Relaxed structures: Y4In2O

In Y4In2O, every In atom was replaced by Al or Ga. Each began in the structure of Y4In2O, and the atoms and the lattice relaxed within its symmetry.

Y4In2O (I4/mmm), relaxed in LDA (VASP):
{"group": "I4/mmm", "cell": {"a": 4.547, "c": 15.933}, "sites": [["In", "4e", 0, 0, 0.3615], ["O", "2a", 0, 0, 0], ["Y", "4c", 0, 0.5, 0], ["Y", "4e", 0, 0, 0.1684]]}

Y4In2O (I4/mmm), relaxed in HSE12 (our DFT code):
{"group": "I4/mmm", "cell": {"a": 4.62, "c": 16.511}, "sites": [["In", "4e", 0, 0, 0.3624], ["O", "2a", 0, 0, 0], ["Y", "4c", 0, 0.5, 0], ["Y", "4e", 0, 0, 0.1696]]}

Y4In2O (I4/mmm), relaxed in HSE06 (our DFT code):
{"group": "I4/mmm", "cell": {"a": 4.623, "c": 16.504}, "sites": [["In", "4e", 0, 0, 0.3623], ["O", "2a", 0, 0, 0], ["Y", "4c", 0, 0.5, 0], ["Y", "4e", 0, 0, 0.1696]]}

Y4Al2O (I4/mmm), relaxed in LDA (VASP):
{"group": "I4/mmm", "cell": {"a": 4.51, "c": 15.551}, "sites": [["Al", "4e", 0, 0, 0.364], ["O", "2a", 0, 0, 0], ["Y", "4c", 0, 0.5, 0], ["Y", "4e", 0, 0, 0.1693]]}

Y4Al2O (I4/mmm), relaxed in HSE12 (our DFT code):
{"group": "I4/mmm", "cell": {"a": 4.57, "c": 16.141}, "sites": [["Al", "4e", 0, 0, 0.3644], ["O", "2a", 0, 0, 0], ["Y", "4c", 0, 0.5, 0], ["Y", "4e", 0, 0, 0.1699]]}

Y4Al2O (I4/mmm), relaxed in HSE06 (our DFT code):
{"group": "I4/mmm", "cell": {"a": 4.574, "c": 16.125}, "sites": [["Al", "4e", 0, 0, 0.3644], ["O", "2a", 0, 0, 0], ["Y", "4c", 0, 0.5, 0], ["Y", "4e", 0, 0, 0.17]]}

Y4Ga2O (I4/mmm), relaxed in LDA (VASP):
{"group": "I4/mmm", "cell": {"a": 4.46, "c": 15.214}, "sites": [["Ga", "4e", 0, 0, 0.3648], ["O", "2a", 0, 0, 0], ["Y", "4c", 0, 0.5, 0], ["Y", "4e", 0, 0, 0.174]]}

Y4Ga2O (I4/mmm), relaxed in HSE12 (our DFT code):
{"group": "I4/mmm", "cell": {"a": 4.525, "c": 15.83}, "sites": [["Ga", "4e", 0, 0, 0.3648], ["O", "2a", 0, 0, 0], ["Y", "4c", 0, 0.5, 0], ["Y", "4e", 0, 0, 0.1745]]}

Y4Ga2O (I4/mmm), relaxed in HSE06 (our DFT code):
{"group": "I4/mmm", "cell": {"a": 4.528, "c": 15.813}, "sites": [["Ga", "4e", 0, 0, 0.3648], ["O", "2a", 0, 0, 0], ["Y", "4c", 0, 0.5, 0], ["Y", "4e", 0, 0, 0.1746]]}

Y4Al2O (I4/mmm), held on the lattice of Y4In2O, relaxed in PBEsol (our DFT code):
{"group": "I4/mmm", "cell": {"a": 4.586, "c": 16.178}, "sites": [["Al", "4e", 0, 0, 0.3647], ["O", "2a", 0, 0, 0], ["Y", "4c", 0, 0.5, 0], ["Y", "4e", 0, 0, 0.1695]]}

Y4Al2O (I4/mmm), held on the lattice of Y4In2O, relaxed in LDA (VASP):
{"group": "I4/mmm", "cell": {"a": 4.547, "c": 15.933}, "sites": [["Al", "4e", 0, 0, 0.3642], ["O", "2a", 0, 0, 0], ["Y", "4c", 0, 0.5, 0], ["Y", "4e", 0, 0, 0.1687]]}

Y4Al2O (I4/mmm), held on the lattice of Y4In2O, relaxed in r2SCAN (our DFT code):
{"group": "I4/mmm", "cell": {"a": 4.631, "c": 16.453}, "sites": [["Al", "4e", 0, 0, 0.3646], ["O", "2a", 0, 0, 0], ["Y", "4c", 0, 0.5, 0], ["Y", "4e", 0, 0, 0.1688]]}

Y4Al2O (I4/mmm), held on the lattice of Y4In2O, relaxed in HSE12 (our DFT code):
{"group": "I4/mmm", "cell": {"a": 4.62, "c": 16.515}, "sites": [["Al", "4e", 0, 0, 0.3651], ["O", "2a", 0, 0, 0], ["Y", "4c", 0, 0.5, 0], ["Y", "4e", 0, 0, 0.1694]]}

Y4Al2O (I4/mmm), held on the lattice of Y4In2O, relaxed in HSE06 (our DFT code):
{"group": "I4/mmm", "cell": {"a": 4.623, "c": 16.508}, "sites": [["Al", "4e", 0, 0, 0.365], ["O", "2a", 0, 0, 0], ["Y", "4c", 0, 0.5, 0], ["Y", "4e", 0, 0, 0.1695]]}
